Relaxed structures: BiSb3SeTe5

One point defect at a time was put into a sheet of BiSb3SeTe5: Sb vacancy (site 3 of 3); Te vacancy (site 2 of 5); Bi-on-Te antisite (site 3 of 5). The perfect cell has 20 atoms. Its lattice was held, and the atoms relaxed.

A sheet of BiSb3SeTe5, relaxed in PBEsol (VASP):
20
Lattice="-7.322 -4.2295 0 7.322 -4.2295 0 0 0 20.5042" pbc="T T F"
Te 1.306 -6.344 6.525
Te 1.306 -2.115 6.525
Se -2.522 -4.229 6.752
Se 4.8 -4.229 6.752
Sb -4.819 -4.229 8.218
Sb 2.503 -4.229 8.218
Bi -1.26 -6.344 8.266
Bi -1.26 -2.115 8.266
Te 3.63 -6.344 10.28
Te -7.3 -4.229 10.272
Te 0.022 -4.229 10.272
Te 3.63 -2.115 10.28
Sb -2.433 -4.229 12.199
Sb 4.889 -4.229 12.199
Sb 1.208 -6.344 12.296
Sb 1.208 -2.115 12.296
Te -1.237 -6.344 13.949
Te -1.237 -2.115 13.949
Te -4.878 -4.229 13.967
Te 2.444 -4.229 13.967

A neutral Sb vacancy (site 3 of 3) in a sheet of BiSb3SeTe5, 20-atom cell, relaxed in PBEsol (VASP):
19
Lattice="-7.322 -4.2295 0 7.322 -4.2295 0 0 0 20.5042" pbc="T T F"
Te 1.258 -6.344 6.578
Te 1.177 -2.115 6.646
Se -2.575 -4.232 6.847
Se 4.748 -4.227 6.847
Sb -4.917 -4.24 8.246
Sb 2.405 -4.219 8.246
Bi -1.384 -6.344 8.296
Bi -1.38 -2.115 8.495
Te 3.528 -2.115 10.31
Te -0.042 -8.417 10.367
Te -0.042 -4.272 10.367
Te 3.525 -6.344 10.5
Sb -2.613 -4.227 12.221
Sb 4.709 -4.232 12.221
Sb 1.011 -2.115 12.269
Te 0.828 -6.344 12.741
Te -5.024 -4.217 13.998
Te 2.298 -4.241 13.998
Te -1.393 -2.115 13.954

A neutral Te vacancy (site 2 of 5) in a sheet of BiSb3SeTe5, 20-atom cell, relaxed in PBEsol (VASP):
19
Lattice="-7.322 -4.2295 0 7.322 -4.2295 0 0 0 20.5042" pbc="T T F"
Te 1.323 -6.344 6.518
Se 4.82 -4.261 6.787
Se -2.502 -4.198 6.787
Te 1.269 -2.115 6.753
Sb 2.566 -4.268 8.236
Sb -4.756 -4.191 8.236
Bi -1.233 -6.344 8.273
Bi -1.521 -2.115 8.542
Te -7.297 -4.233 10.281
Te 0.025 -4.226 10.281
Te 3.648 -2.115 10.267
Sb 4.875 -4.354 12.055
Sb -2.447 -4.105 12.055
Sb 1.262 -6.344 12.294
Sb 1.238 -2.115 12.283
Te -1.277 -6.344 13.719
Te -4.853 -4.226 13.948
Te 2.469 -4.233 13.948
Te -1.236 -2.115 13.906

A neutral Bi-on-Te antisite (site 3 of 5) in a sheet of BiSb3SeTe5, 20-atom cell, relaxed in PBEsol (VASP):
20
Lattice="-7.322 -4.2295 0 7.322 -4.2295 0 0 0 20.5042" pbc="T T F"
Te 1.307 -6.364 6.522
Te 1.307 -2.095 6.522
Se -2.551 -4.229 6.749
Se 4.764 -4.229 6.743
Sb 2.502 -4.229 8.192
Bi -1.245 -6.317 8.264
Sb -4.818 -4.229 8.255
Bi -1.245 -2.142 8.264
Te 3.633 -6.339 10.279
Te -7.312 -4.229 10.278
Bi 0.041 -4.229 10.312
Te 3.633 -2.12 10.279
Sb -2.385 -4.229 12.17
Sb 4.891 -4.229 12.219
Sb 1.208 -6.346 12.28
Sb 1.208 -2.113 12.28
Te -1.236 -6.339 13.942
Te -1.236 -2.119 13.942
Te -4.899 -4.229 13.998
Te 2.434 -4.229 13.959
